Relaxed structures: Ag4CuIn3

In Ag4CuIn3, every Cu atom was replaced by Ni or Au. Each began in the structure of Ag4CuIn3, and the atoms and the lattice relaxed within its symmetry.

Ag4AuIn3 (P2/m), held on the lattice of Ag4CuIn3, relaxed in PBEsol (VASP):
{"group": "P2/m", "cell": {"a": 4.856, "b": 3.189, "c": 9.406, "beta": 94.73}, "sites": [["Ag", "1e", 0.5, 0.5, 0], ["Ag", "1h", 0.5, 0.5, 0.5], ["Ag", "2m", 0.3431, 0, 0.2523], ["Au", "1c", 0, 0, 0.5], ["In", "1a", 0, 0, 0], ["In", "2n", 0.1604, 0.5, 0.7362]]}
